Relaxed structures: V2Ru3Ge2

Films of V2Ru3Ge2 with (11-20) faces were cut to different thicknesses. Each has the bulk's composition, and bare surfaces. Indices refer to the conventional cell of the ordered crystal (R3m). The in-plane lattice was held at the bulk's, and all atoms relaxed.

The (11-20) surface of V2Ru3Ge2 (R3m), 4.1 Å film, relaxed in r2SCAN:
14
Lattice="7.1553 0.0026 0 -2.4257 6.7921 0 0 0 15.0735" pbc="T T F"
Ge 3.504 5.1 6.331
Ge 1.031 1.682 6.355
Ru 5.828 0.862 6.558
Ru 3.457 2.529 6.553
Ru 1.051 4.203 6.622
V 1.056 6.664 6.694
V 5.9 3.348 6.862
V 4.688 6.745 8.212
V 2.269 3.268 8.379
Ru 2.264 0.807 8.452
Ru 4.615 4.258 8.516
Ru 2.244 5.926 8.52
Ge 4.717 1.704 8.742
Ge -0.182 5.078 8.719

The (11-20) surface of V2Ru3Ge2 (R3m), 4.1 Å film, relaxed in PBEsol:
14
Lattice="7.1185 -0.0001 0 -2.4158 6.7644 0 0 0 15.0735" pbc="T T F"
Ge 3.496 5.082 6.326
Ge 1.023 1.667 6.354
Ru 5.784 0.865 6.549
Ru 3.437 2.518 6.56
Ru 1.046 4.182 6.619
V 1.047 6.632 6.697
V 5.874 3.331 6.877
V 4.666 6.713 8.196
V 2.255 3.25 8.377
Ru 2.254 0.8 8.454
Ru 4.576 4.247 8.524
Ru 2.229 5.9 8.513
Ge 4.703 1.7 8.748
Ge -0.185 5.049 8.72

The (11-20) surface of V2Ru3Ge2 (R3m), 6.2 Å film, relaxed in r2SCAN:
21
Lattice="7.1553 0.0026 0 -2.4257 6.7921 0 0 0 17.147" pbc="T T F"
Ge 3.54 5.079 6.302
Ge 1.032 1.666 6.465
Ru 5.864 0.812 6.607
Ru 3.423 2.535 6.565
Ru 1.077 4.219 6.591
V 1.062 6.677 6.588
V 5.874 3.357 6.665
V 7.142 0.009 8.574
Ru 2.341 0.796 8.574
Ge 4.796 1.745 8.574
V 2.101 3.307 8.574
Ru 4.567 4.245 8.574
Ge -0.262 5.063 8.574
Ru 2.267 5.917 8.574
Ru 5.864 0.812 10.54
V 5.874 3.357 10.482
Ru 3.423 2.535 10.582
Ru 1.077 4.219 10.556
V 1.062 6.677 10.559
Ge 1.032 1.666 10.682
Ge 3.54 5.079 10.845

The (11-20) surface of V2Ru3Ge2 (R3m), 6.2 Å film, relaxed in PBEsol:
21
Lattice="7.1185 -0.0001 0 -2.4158 6.7644 0 0 0 17.147" pbc="T T F"
Ge 3.536 5.066 6.296
Ge 1.026 1.651 6.477
Ru 5.824 0.807 6.61
Ru 3.403 2.54 6.576
Ru 1.074 4.208 6.582
V 1.064 6.641 6.599
V 5.857 3.323 6.694
V 7.108 0.002 8.574
Ru 2.33 0.792 8.574
Ge 4.767 1.741 8.574
V 2.052 3.28 8.574
Ru 4.52 4.237 8.574
Ge -0.275 5.044 8.574
Ru 2.255 5.884 8.574
Ru 5.824 0.807 10.537
V 5.857 3.323 10.453
V 1.064 6.641 10.548
Ru 3.403 2.54 10.571
Ru 1.074 4.208 10.565
Ge 1.026 1.651 10.67
Ge 3.536 5.066 10.851

The (11-20) surface of V2Ru3Ge2 (R3m), 8.3 Å film, relaxed in r2SCAN:
28
Lattice="7.1553 0.0026 0 -2.4257 6.7921 0 0 0 19.2205" pbc="T T F"
Ge 3.526 5.071 6.329
Ge 1.052 1.66 6.436
Ru 3.441 2.507 6.541
Ru 5.874 0.813 6.586
Ru 1.08 4.196 6.605
V 1.053 6.691 6.596
V 5.862 3.367 6.665
V 7.14 0.006 8.478
V 2.117 3.324 8.549
Ru 2.318 0.813 8.562
Ge 4.821 1.745 8.567
Ru 4.578 4.22 8.554
Ge -0.251 5.04 8.6
Ru 2.256 5.927 8.557
Ge 0.962 1.644 10.621
Ru 5.791 0.824 10.667
Ru 3.469 2.531 10.663
V 5.927 3.402 10.742
Ru 1.105 4.21 10.659
Ge 3.609 5.141 10.653
V 0.904 6.72 10.672
Ru 2.293 0.8 12.615
V 2.266 3.295 12.624
Ru 4.661 4.209 12.635
V 4.649 6.763 12.555
Ru 2.228 5.904 12.68
Ge -0.161 5.056 12.784
Ge 4.739 1.675 12.892

The (11-20) surface of V2Ru3Ge2 (R3m), 8.3 Å film, relaxed in PBEsol:
28
Lattice="7.1185 -0.0001 0 -2.4158 6.7644 0 0 0 19.2205" pbc="T T F"
Ge 3.515 5.054 6.33
Ge 1.046 1.647 6.453
Ru 3.419 2.503 6.548
Ru 5.842 0.809 6.592
Ru 1.076 4.183 6.603
V 1.061 6.656 6.617
V 5.836 3.344 6.686
V 7.107 0.003 8.479
Ru 2.309 0.813 8.57
Ge 4.806 1.742 8.571
V 2.087 3.299 8.551
Ru 4.538 4.203 8.558
Ge -0.262 5.018 8.606
Ru 2.239 5.899 8.568
Ge 0.946 1.636 10.615
Ge 3.599 5.125 10.649
Ru 5.746 0.82 10.662
Ru 3.447 2.517 10.653
V 5.899 3.385 10.742
Ru 1.101 4.195 10.651
V 0.879 6.681 10.669
V 4.628 6.726 12.535
Ru 2.284 0.801 12.618
V 2.269 3.273 12.604
Ru 4.634 4.191 12.629
Ru 2.211 5.885 12.672
Ge -0.162 5.029 12.767
Ge 4.723 1.672 12.891

The (11-20) surface of V2Ru3Ge2 (R3m), 10.4 Å film, relaxed in r2SCAN:
35
Lattice="7.1553 0.0026 0 -2.4257 6.7921 0 0 0 21.2941" pbc="T T F"
Ge 3.536 5.069 6.321
Ge 1.049 1.66 6.443
Ru 3.437 2.514 6.54
Ru 5.868 0.814 6.585
V 5.866 3.349 6.65
Ru 1.086 4.202 6.586
V 1.058 6.691 6.583
V 7.147 0.005 8.485
Ru 2.264 5.914 8.544
Ru 2.321 0.807 8.568
Ge 4.805 1.731 8.581
V 2.124 3.325 8.553
Ru 4.593 4.21 8.553
Ge -0.244 5.046 8.568
Ru 5.787 0.821 10.647
Ge 0.965 1.612 10.647
Ru 3.436 2.535 10.647
V 5.914 3.412 10.647
Ru 1.072 4.229 10.647
Ge 3.644 5.155 10.647
V 0.927 6.712 10.647
Ru 2.321 0.807 12.726
Ge 4.805 1.731 12.713
V 2.124 3.325 12.741
Ru 4.593 4.21 12.741
Ge -0.244 5.046 12.726
V 7.147 0.005 12.809
Ru 2.264 5.914 12.75
V 5.866 3.349 14.644
Ru 5.868 0.814 14.709
Ru 1.086 4.202 14.708
V 1.058 6.691 14.711
Ru 3.437 2.514 14.754
Ge 1.049 1.66 14.851
Ge 3.536 5.069 14.973

The (11-20) surface of V2Ru3Ge2 (R3m), 10.4 Å film, relaxed in PBEsol:
35
Lattice="7.1185 -0.0001 0 -2.4158 6.7644 0 0 0 21.2941" pbc="T T F"
Ge 3.527 5.055 6.324
Ge 1.043 1.648 6.465
Ru 5.835 0.812 6.598
Ru 3.417 2.51 6.554
Ru 1.083 4.188 6.588
V 1.068 6.655 6.607
V 5.844 3.323 6.678
V 7.113 0.001 8.49
Ru 2.31 0.806 8.579
Ge 4.785 1.729 8.594
V 2.092 3.303 8.561
Ru 4.553 4.195 8.556
Ge -0.254 5.024 8.582
Ru 2.249 5.885 8.555
Ru 5.748 0.807 10.647
Ge 0.95 1.605 10.647
Ru 3.413 2.527 10.647
V 5.884 3.393 10.647
Ru 1.072 4.214 10.647
Ge 3.647 5.136 10.647
V 0.906 6.675 10.647
Ru 2.31 0.806 12.715
Ge 4.785 1.729 12.7
V 2.092 3.303 12.733
Ru 4.553 4.195 12.738
Ge -0.254 5.024 12.712
Ru 2.249 5.885 12.739
V 7.113 0.001 12.804
V 5.844 3.323 14.616
Ru 5.835 0.812 14.697
Ru 3.417 2.51 14.74
Ru 1.083 4.188 14.707
V 1.068 6.655 14.687
Ge 1.043 1.648 14.829
Ge 3.527 5.055 14.971
